Relaxed structures: PtTe2

Biaxial strain was applied to PtTe2 in the (0001) plane. Positive strain is tensile. The atoms and the rest of the lattice relaxed, so that the only stress is the imposed one.

PtTe2 (P-3m1), relaxed in LDA (VASP):
{"group": "P-3m1", "cell": {"a": 4.027, "c": 5.106}, "sites": [["Pt", "1a", 0, 0, 0], ["Te", "2d", "1/3", "2/3", 0.2633]]}

PtTe2 (P-3m1), relaxed in OFR2 (VASP):
{"group": "P-3m1", "cell": {"a": 4.034, "c": 5.249}, "sites": [["Pt", "1a", 0, 0, 0], ["Te", "2d", "1/3", "2/3", 0.259]]}

PtTe2 (P-3m1), relaxed in revTPSS (VASP):
{"group": "P-3m1", "cell": {"a": 4.044, "c": 5.238}, "sites": [["Pt", "1a", 0, 0, 0], ["Te", "2d", "1/3", "2/3", 0.2576]]}

PtTe2 (P-3m1), relaxed in HSE06 (VASP):
{"group": "P-3m1", "cell": {"a": 4.039, "c": 5.326}, "sites": [["Pt", "1a", 0, 0, 0], ["Te", "2d", "1/3", "2/3", 0.2518]]}

PtTe2 (P-3m1), -2% biaxial strain in the (0001) plane, relaxed in r2SCAN (VASP) (doubtful):
{"group": "P-3m1", "cell": {"a": 3.966, "c": 5.844}, "sites": [["Pt", "1a", 0, 0, 0], ["Te", "2d", "1/3", "2/3", 0.2403]]}

PtTe2 (P-3m1), -2% biaxial strain in the (0001) plane, relaxed in PBEsol (GPAW) (doubtful: it relaxed to a cell whose proportions differ from the given one's by over 8%):
{"group": "P-3m1", "cell": {"a": 3.957, "c": 5.243}, "sites": [["Pt", "1a", 0, 0, 0], ["Te", "2d", "1/3", "2/3", 0.2649]]}

PtTe2 (P-3m1), -2% biaxial strain in the (0001) plane, relaxed in LDA (VASP) (doubtful: it relaxed to a cell whose proportions differ from the given one's by over 8%):
{"group": "P-3m1", "cell": {"a": 3.946, "c": 5.229}, "sites": [["Pt", "1a", 0, 0, 0], ["Te", "2d", "1/3", "2/3", 0.2656]]}

PtTe2 (P-3m1), -2% biaxial strain in the (0001) plane, relaxed in OFR2 (VASP):
{"group": "P-3m1", "cell": {"a": 3.954, "c": 5.402}, "sites": [["Pt", "1a", 0, 0, 0], ["Te", "2d", "1/3", "2/3", 0.2592]]}

PtTe2 (P-3m1), -2% biaxial strain in the (0001) plane, relaxed in revTPSS (VASP) (doubtful: it relaxed to a cell whose proportions differ from the given one's by over 8%):
{"group": "P-3m1", "cell": {"a": 3.963, "c": 5.396}, "sites": [["Pt", "1a", 0, 0, 0], ["Te", "2d", "1/3", "2/3", 0.2581]]}

PtTe2 (P-3m1), -2% biaxial strain in the (0001) plane, relaxed in HSE06 (VASP):
{"group": "P-3m1", "cell": {"a": 3.958, "c": 5.71}, "sites": [["Pt", "1a", 0, 0, 0], ["Te", "2d", "1/3", "2/3", 0.2421]]}

PtTe2 (P-3m1), -1% biaxial strain in the (0001) plane, relaxed in r2SCAN (VASP) (doubtful):
{"group": "P-3m1", "cell": {"a": 4.006, "c": 5.636}, "sites": [["Pt", "1a", 0, 0, 0], ["Te", "2d", "1/3", "2/3", 0.2456]]}

PtTe2 (P-3m1), -1% biaxial strain in the (0001) plane, relaxed in PBEsol (GPAW) (doubtful: it relaxed to a cell whose proportions differ from the given one's by over 8%):
{"group": "P-3m1", "cell": {"a": 3.997, "c": 5.182}, "sites": [["Pt", "1a", 0, 0, 0], ["Te", "2d", "1/3", "2/3", 0.2637]]}

PtTe2 (P-3m1), -1% biaxial strain in the (0001) plane, relaxed in LDA (VASP) (doubtful: it relaxed to a cell whose proportions differ from the given one's by over 8%):
{"group": "P-3m1", "cell": {"a": 3.986, "c": 5.166}, "sites": [["Pt", "1a", 0, 0, 0], ["Te", "2d", "1/3", "2/3", 0.2645]]}

PtTe2 (P-3m1), -1% biaxial strain in the (0001) plane, relaxed in OFR2 (VASP):
{"group": "P-3m1", "cell": {"a": 3.994, "c": 5.323}, "sites": [["Pt", "1a", 0, 0, 0], ["Te", "2d", "1/3", "2/3", 0.2592]]}

PtTe2 (P-3m1), -1% biaxial strain in the (0001) plane, relaxed in revTPSS (VASP):
{"group": "P-3m1", "cell": {"a": 4.003, "c": 5.314}, "sites": [["Pt", "1a", 0, 0, 0], ["Te", "2d", "1/3", "2/3", 0.2579]]}

PtTe2 (P-3m1), -1% biaxial strain in the (0001) plane, relaxed in HSE06 (VASP):
{"group": "P-3m1", "cell": {"a": 3.999, "c": 5.441}, "sites": [["Pt", "1a", 0, 0, 0], ["Te", "2d", "1/3", "2/3", 0.2501]]}

PtTe2 (P-3m1), +1% biaxial strain in the (0001) plane, relaxed in r2SCAN (VASP) (doubtful):
{"group": "P-3m1", "cell": {"a": 4.087, "c": 5.387}, "sites": [["Pt", "1a", 0, 0, 0], ["Te", "2d", "1/3", "2/3", 0.2501]]}

PtTe2 (P-3m1), +1% biaxial strain in the (0001) plane, relaxed in PBEsol (GPAW):
{"group": "P-3m1", "cell": {"a": 4.078, "c": 5.061}, "sites": [["Pt", "1a", 0, 0, 0], ["Te", "2d", "1/3", "2/3", 0.2616]]}

PtTe2 (P-3m1), +1% biaxial strain in the (0001) plane, relaxed in LDA (VASP):
{"group": "P-3m1", "cell": {"a": 4.067, "c": 5.046}, "sites": [["Pt", "1a", 0, 0, 0], ["Te", "2d", "1/3", "2/3", 0.2623]]}

PtTe2 (P-3m1), +1% biaxial strain in the (0001) plane, relaxed in OFR2 (VASP):
{"group": "P-3m1", "cell": {"a": 4.075, "c": 5.18}, "sites": [["Pt", "1a", 0, 0, 0], ["Te", "2d", "1/3", "2/3", 0.2586]]}

PtTe2 (P-3m1), +1% biaxial strain in the (0001) plane, relaxed in revTPSS (VASP):
{"group": "P-3m1", "cell": {"a": 4.084, "c": 5.165}, "sites": [["Pt", "1a", 0, 0, 0], ["Te", "2d", "1/3", "2/3", 0.257]]}

PtTe2 (P-3m1), +1% biaxial strain in the (0001) plane, relaxed in HSE06 (VASP):
{"group": "P-3m1", "cell": {"a": 4.08, "c": 5.246}, "sites": [["Pt", "1a", 0, 0, 0], ["Te", "2d", "1/3", "2/3", 0.252]]}

PtTe2 (P-3m1), +2% biaxial strain in the (0001) plane, relaxed in r2SCAN (VASP) (doubtful):
{"group": "P-3m1", "cell": {"a": 4.128, "c": 5.302}, "sites": [["Pt", "1a", 0, 0, 0], ["Te", "2d", "1/3", "2/3", 0.2507]]}

PtTe2 (P-3m1), +2% biaxial strain in the (0001) plane, relaxed in PBEsol (GPAW):
{"group": "P-3m1", "cell": {"a": 4.118, "c": 5.002}, "sites": [["Pt", "1a", 0, 0, 0], ["Te", "2d", "1/3", "2/3", 0.2605]]}

PtTe2 (P-3m1), +2% biaxial strain in the (0001) plane, relaxed in LDA (VASP):
{"group": "P-3m1", "cell": {"a": 4.107, "c": 4.987}, "sites": [["Pt", "1a", 0, 0, 0], ["Te", "2d", "1/3", "2/3", 0.2612]]}

PtTe2 (P-3m1), +2% biaxial strain in the (0001) plane, relaxed in OFR2 (VASP):
{"group": "P-3m1", "cell": {"a": 4.115, "c": 5.114}, "sites": [["Pt", "1a", 0, 0, 0], ["Te", "2d", "1/3", "2/3", 0.2581]]}

PtTe2 (P-3m1), +2% biaxial strain in the (0001) plane, relaxed in revTPSS (VASP):
{"group": "P-3m1", "cell": {"a": 4.125, "c": 5.094}, "sites": [["Pt", "1a", 0, 0, 0], ["Te", "2d", "1/3", "2/3", 0.2564]]}

PtTe2 (P-3m1), +2% biaxial strain in the (0001) plane, relaxed in HSE06 (VASP):
{"group": "P-3m1", "cell": {"a": 4.12, "c": 5.174}, "sites": [["Pt", "1a", 0, 0, 0], ["Te", "2d", "1/3", "2/3", 0.2521]]}

PtTe2 (P-3m1), +2% biaxial strain in the (0001) plane, other dimensions held, relaxed in r2SCAN (VASP) (doubtful):
{"group": "P-3m1", "cell": {"a": 4.128, "c": 5.48}, "sites": [["Pt", "1a", 0, 0, 0], ["Te", "2d", "1/3", "2/3", 0.2431]]}

PtTe2 (P-3m1), +2% biaxial strain in the (0001) plane, other dimensions held, relaxed in PBEsol (GPAW):
{"group": "P-3m1", "cell": {"a": 4.118, "c": 5.121}, "sites": [["Pt", "1a", 0, 0, 0], ["Te", "2d", "1/3", "2/3", 0.2565]]}

PtTe2 (P-3m1), +2% biaxial strain in the (0001) plane, other dimensions held, relaxed in LDA (VASP):
{"group": "P-3m1", "cell": {"a": 4.107, "c": 5.105}, "sites": [["Pt", "1a", 0, 0, 0], ["Te", "2d", "1/3", "2/3", 0.2573]]}

PtTe2 (P-3m1), +2% biaxial strain in the (0001) plane, other dimensions held, relaxed in OFR2 (VASP):
{"group": "P-3m1", "cell": {"a": 4.115, "c": 5.249}, "sites": [["Pt", "1a", 0, 0, 0], ["Te", "2d", "1/3", "2/3", 0.2529]]}

PtTe2 (P-3m1), +2% biaxial strain in the (0001) plane, other dimensions held, relaxed in revTPSS (VASP):
{"group": "P-3m1", "cell": {"a": 4.125, "c": 5.237}, "sites": [["Pt", "1a", 0, 0, 0], ["Te", "2d", "1/3", "2/3", 0.2512]]}

PtTe2 (P-3m1), +2% biaxial strain in the (0001) plane, other dimensions held, relaxed in HSE06 (VASP):
{"group": "P-3m1", "cell": {"a": 4.12, "c": 5.326}, "sites": [["Pt", "1a", 0, 0, 0], ["Te", "2d", "1/3", "2/3", 0.2462]]}
